Relaxed structures: CdSn3O4

In a sheet of CdSn3O4, every Sn atom was replaced by Mg, Cu or Zn. Each began in the structure of CdSn3O4, and the atoms and the in-plane lattice relaxed within its symmetry.

A sheet of CdSn3O4, relaxed in WC (SIESTA):
8
Lattice="4.2416 0 0 0 7.2899 0 0 0 15.3056" pbc="T T F"
Sn 0 3.645 6.466
Cd 0 0 6.99
O 2.121 3.645 7.388
O 2.121 0 7.547
O 0 2 7.87
O 0 5.29 7.87
Sn 2.121 1.917 8.78
Sn 2.121 5.373 8.78

A sheet of CdMg3O4, relaxed in PBEsol (VASP):
8
Lattice="4.0606 0 0 0 7.7774 0 0 0 15.316" pbc="T T F"
Cd 0 0 7.052
O 2.03 0 7.243
O 2.03 3.889 7.561
Mg 0 3.889 7.746
Mg 2.03 1.938 7.975
Mg 2.03 5.84 7.975
O 0 1.974 8.153
O 0 5.804 8.153

A sheet of CdMg3O4, relaxed in WC (SIESTA):
8
Lattice="4.0763 0 0 0 7.671 0 0 0 15.316" pbc="T T F"
Cd 0 0 7.091
O 2.038 0 7.277
O 2.038 3.835 7.402
Mg 0 3.835 7.577
Mg 2.038 1.926 8.043
Mg 2.038 5.745 8.043
O 0 1.967 8.212
O 0 5.704 8.212

A sheet of CdCu3O4, relaxed in PBEsol (VASP):
8
Lattice="3.9071 0 0 0 7.8122 0 0 0 15.2504" pbc="T T F"
Cd 0 0 6.892
O 1.954 0 7.613
Cu 0 3.906 7.705
O 0 2.071 7.788
O 0 5.742 7.788
O 1.954 3.906 7.863
Cu 1.954 1.95 7.964
Cu 1.954 5.862 7.964

A sheet of CdCu3O4, relaxed in WC (SIESTA):
8
Lattice="3.9089 0 0 0 7.8305 0 0 0 15.2504" pbc="T T F"
Cd 0 0 6.912
Cu 0 3.915 7.627
O 1.954 0 7.651
O 0 2.074 7.772
O 1.954 3.915 7.831
O 0 5.757 7.772
Cu 1.954 1.954 8.007
Cu 1.954 5.877 8.007

A sheet of CdZn3O4, relaxed in PBEsol (VASP):
8
Lattice="4.084 0 0 0 7.5661 0 0 0 15.1776" pbc="T T F"
Cd 0 0 6.921
O 2.042 0 7.089
O 2.042 3.783 7.358
Zn 0 3.783 7.701
Zn 2.042 1.887 7.934
Zn 2.042 5.679 7.934
O 0 1.905 8.166
O 0 5.661 8.166

A sheet of CdZn3O4, relaxed in WC (SIESTA):
8
Lattice="4.0779 0 0 0 7.4105 0 0 0 15.1776" pbc="T T F"
Cd 0 0 6.905
O 2.039 0 7.065
O 2.039 3.705 7.265
Zn 0 3.705 7.647
Zn 2.039 1.847 7.967
Zn 2.039 5.563 7.967
O 0 1.856 8.226
O 0 5.555 8.226

A sheet of CdCu3O4, held on the lattice of CdSn3O4, relaxed in PBEsol (VASP):
8
Lattice="4.2034 0 0 0 7.2152 0 0 0 15.3056" pbc="T T F"
Cd 0 0 6.726
O 2.102 0 7.152
Cu 2.102 1.746 7.912
O 0 1.808 7.948
O 0 5.407 7.948
Cu 2.102 5.469 7.912
Cu 0 3.608 7.973
O 2.102 3.608 8.12

A sheet of CdCu3O4, held on the lattice of CdSn3O4, relaxed in WC (SIESTA):
8
Lattice="4.2415 0 0 0 7.2898 0 0 0 15.3056" pbc="T T F"
Cd 0 0 6.794
O 2.121 0 7.236
O 0 1.844 7.932
Cu 0 3.645 7.857
O 0 5.446 7.932
Cu 2.121 1.762 7.969
O 2.121 3.645 8.003
Cu 2.121 5.528 7.969
